Crystal record: NiPt3Co4 (C222)

This crystal was built from IrCo (I41/amd) by replacing 25% of the Ir by Ni in an ordered pattern, then replacing Ir by Pt.

Method
We optimised the atoms and lattice with plane-wave r2SCAN in our DFT code, keeping the symmetry. For comparison we relaxed it with PBEsol (our DFT code) and the machine-learned potential PET-OMat-S.

Computing times, on virtual CPUs of a shared AMD EPYC server
Method | k-points | One run
r2SCAN (our DFT code) | 9×9×7 | 2.6 min on 2 CPUs
PBEsol (our DFT code) | 9×9×7 | 2 min on 2 CPUs
r2SCAN+rVV10 (our DFT code) | 9×9×7 | 2 min on 2 CPUs
HSE06 (our DFT code) | 7×7×6 | 2.5 min on 12 CPUs
PET-OMat-S | n/a | 2.4 s on 1 CPU
PBEsol+DMFT (w2dynamics) | 8×8×6 | not given
One run is the wall time to compute the 8-atom cell from scratch, at fixed geometry with those k-points, plus any analysis of its bands, orbitals and charges, which differs between methods. DMFT's k-points and times are for primitive cells, which can have fewer atoms, and one run covers its bands and all the iterations of its loop.

r2SCAN tends to overstate a metal's moments. The density of states is a broadened average over interpolated bands, and can be 20% or more from the value at the Fermi level itself. Bulk NiPt3Co4 was computed with parallel spins. At its relaxed geometry under PBEsol, one antiparallel start ends about 95 meV per magnetic atom higher, and no other order was tried.

Structure
The crystal is orthorhombic (C222). Its primitive cell in POSCAR format:
NiPt3Co4
1.0
-1.8709 1.8709 -3.6254
1.8709 -1.8709 -3.6254
-3.7555 -3.7555 0
Co Ni Pt
4 1 3
Direct
0.5 0 0.7482
0 0.5 0.2518
0.5 0.5 0
0 0 0.5
0 0 0
0.5 0.5 0.5
0 0.5 0.7671
0.5 0 0.2329

Properties
Property | Method and value
Formation energy (eV/atom) | r2SCAN gives −0.099, PBEsol gives −0.040, PET-OMat-S gives −0.061
Spin moment per atom (μB) | r2SCAN gives 1.23, PBEsol gives 1.10
Volume per atom (Å³) | r2SCAN gives 12.74, PBEsol gives 12.36, PET-OMat-S gives 12.83
Bulk modulus (GPa) | PBEsol gives 248, PET-OMat-S gives 146
Density of states at E_F (states/eV per atom) | r2SCAN gives 0.72, PBEsol gives 1.12

It has no band gap in r2SCAN. Local-orbital PBEsol in the program CP2K has no result, as it didn't converge within the allowed steps. Dynamical mean-field theory (PBEsol+DMFT in w2dynamics; U = 7.3 eV and J = 0.88 eV on Co d; U = 8.5 eV and J = 0.93 eV on Ni d) describes the paramagnet at 600 K. Such results depend on U and J. The paramagnet is a metal whose quasiparticles are damped, so its mass enhancement is rough. It has a mass enhancement of 3.3 and unscreened d moments of up to 1.5 μB.

Stability
At 0 K, r2SCAN finds no imaginary vibration at the zone centre.